Computed properties of FePdB2 (Pmc21)

FePdB2 was modelled from FeCoB2 (Pmc21; itself made from CoB by substitution) by replacing Co by Pd.

The geometry is from PBEsol (Quantum ESPRESSO, 45 Ry cutoff) under symmetry constraints. Single-point runs followed with r2SCAN (VASP). Values from the machine-learned potential SevenNet-l3i5 and PBE (VASP) follow a separate relaxation.

Computing times, on virtual CPUs of a shared server
Method | k-points | One run
PBEsol (Quantum ESPRESSO) | 12×9×7 | 90 s on 8 CPUs
PBE (VASP) | 12×9×7 | not given
r2SCAN (VASP) | 12×9×7 | not given
SevenNet-l3i5 | n/a | under 1 s on 1 CPU
One run is the wall time to compute the 8-atom cell from scratch, at fixed geometry with those k-points, plus any analysis of its bands, orbitals and charges, which differs between methods.

The density of states is a broadened average over interpolated bands, and can be 20% or more from the value at the Fermi level itself. The orbitals' densities at the program's own Fermi level add up to more than the PBEsol density of states. Two such values in three are over 10% too low, and some by half. The properties listed below are for a state with no moment on Fe.

The crystal is orthorhombic (Pmc21). Its primitive cell in extended XYZ format, in Å:
8
Lattice="3.0674 0 0 0 4.2852 0 0 0 5.4303" pbc="T T T"
B 0 2.57 2.895
B 1.534 3.506 2.604
B 1.534 0.78 5.319
B 0 1.715 0.18
Fe 1.534 1.705 1.736
Fe 1.534 2.58 4.451
Pd 0 0.472 3.625
Pd 0 3.814 0.91

Property | Method and value
Formation energy (eV/atom) | PBEsol gives −0.180, SevenNet-l3i5 gives −0.145, PBE gives −0.118
Volume per atom (Å³) | PBEsol gives 8.92, SevenNet-l3i5 gives 9.70, PBE gives 9.22
Bulk modulus (GPa) | SevenNet-l3i5 gives 217
Density of states at E_F (states/eV per atom) | PBEsol gives 0.30, r2SCAN gives 0.22, PBE gives 0.37

It has no band gap in PBEsol, and the states at the Fermi level are mainly Fe d.

At 0 K, SevenNet-l3i5 finds a vibration that is very soft or unstable.